Relaxed structures: TaMo

The amount of Fe in TaMo was varied, by putting it in place of one Mo atom in cells of 32, 16 and 8 atoms. In each cell the atoms and the lattice relaxed.

Fe substituting for Mo in TaMo (Cmmm), 6.25% Fe, spin-polarized, relaxed in PBE (VASP):
{"group": "Immm", "cell": {"a": 8.928, "b": 9.324, "c": 12.894}, "sites": [["Fe", "2a", 0, 0, 0], ["Mo", "2b", 0, 0.5, 0.5], ["Mo", "2c", 0, 0, 0.5], ["Mo", "2d", 0, 0.5, 0], ["Mo", "4i", 0, 0, 0.2482], ["Mo", "4j", 0, 0.5, 0.2512], ["Mo", "8l", 0, 0.2487, 0.1245], ["Mo", "8l", 0, 0.2504, 0.3748], ["Ta", "8k", 0.25, 0.25, 0.25], ["Ta", "8m", 0.247, 0, 0.1234], ["Ta", "8m", 0.2488, 0.5, 0.1256], ["Ta", "8n", 0.2489, 0.2496, 0]]}

Fe substituting for Mo in TaMo (Cmmm), 12.5% Fe, spin-polarized, relaxed in PBE (VASP):
{"group": "Fmmm", "cell": {"a": 8.906, "b": 9.283, "c": 12.88}, "sites": [["Fe", "4a", 0, 0, 0], ["Mo", "4b", 0, 0, 0.5], ["Mo", "8i", 0, 0, 0.2481], ["Mo", "16m", 0, 0.2499, 0.1247], ["Ta", "8e", 0.25, 0.25, 0], ["Ta", "8f", 0.25, 0.25, 0.25], ["Ta", "16n", 0.2477, 0, 0.1239]]}

Fe substituting for Mo in TaMo (Cmmm), 25% Fe, spin-polarized, relaxed in PBE (VASP):
8
Lattice="-3.2072 0 -4.4235 3.2072 0 -4.4235 -3.2072 -4.6266 0" pbc="T T T"
Mo -1.604 -2.313 -4.424
Mo 0 0 -4.424
Ta -3.207 -2.313 -2.212
Ta 0 -2.313 -2.212
Ta -1.604 0 -2.212
Ta 1.604 0 -2.212
Mo -1.604 -2.313 0
Fe 0 0 0
